Crystal record: GaPSe2S2 (C2)

GaPSe2S2 was modelled from BPO4 (I-4) by replacing B by Ga, then replacing O by Se, then making a 1 + 1 superlattice of Se and S (001) planes.

How was it computed?
We optimised the atoms and lattice with plane-wave PBE in VASP, keeping the symmetry. We then ran G0W0@PBEsol (VASP) on the result. For comparison we relaxed it with the machine-learned potential PET-OMAD-S.

Computing times, on virtual CPUs of a shared server
Method | k-points | One run
PBE (VASP) | 6×6×6 | not given
r2SCAN (VASP) | 6×6×6 | not given
HSE06@PBE (GPAW) | 3×3×3 | 62 s on 2 CPUs
G0W0@PBEsol (VASP) | 3×3×3 | not given
PET-OMAD-S | n/a | under 1 s on 1 CPU
One run is the wall time to compute the 6-atom cell from scratch, at fixed geometry with those k-points, plus any analysis of its bands, orbitals and charges, which differs between methods.

The G0W0@PBEsol k-mesh misses a band edge, which was reached by a step of 0.59 eV along the PBE bands. The formation energy's elemental references include orthorhombic P and the S8 molecule.

Where are the atoms?
data_GaPSe2S2
_symmetry_space_group_name_H-M 'C2'
_symmetry_Int_Tables_number 5
_cell_length_a 8.255
_cell_length_b 9.127
_cell_length_c 5.714
_cell_angle_alpha 90
_cell_angle_beta 133.76
_cell_angle_gamma 90
loop_
_atom_site_label
_atom_site_fract_x
_atom_site_fract_y
_atom_site_fract_z
Ga1 0 0.7508 0.5
S1 0.2902 0.3783 0.0091
Se1 0.2217 0.1237 0.4615
P1 0 0.9952 0

What does the calculation predict?
Method | Band gap (eV) | Formation energy (eV/atom) | Volume per atom (Å³) | Bulk modulus (GPa)
PBE | 1.85 | −0.344 | 25.91 | n/a
G0W0@PBEsol | 3.05 | n/a | n/a | n/a
PET-OMAD-S | n/a | −0.344 | 23.69 | 27

In PBE the gap is indirect; the valence edge is mainly Se p and S p; the conduction edge is mainly Se p and P s.

What is known of its stability?
At 0 K, local-orbital PBE+D3(BJ) in the program CP2K finds no imaginary vibration at the zone centre.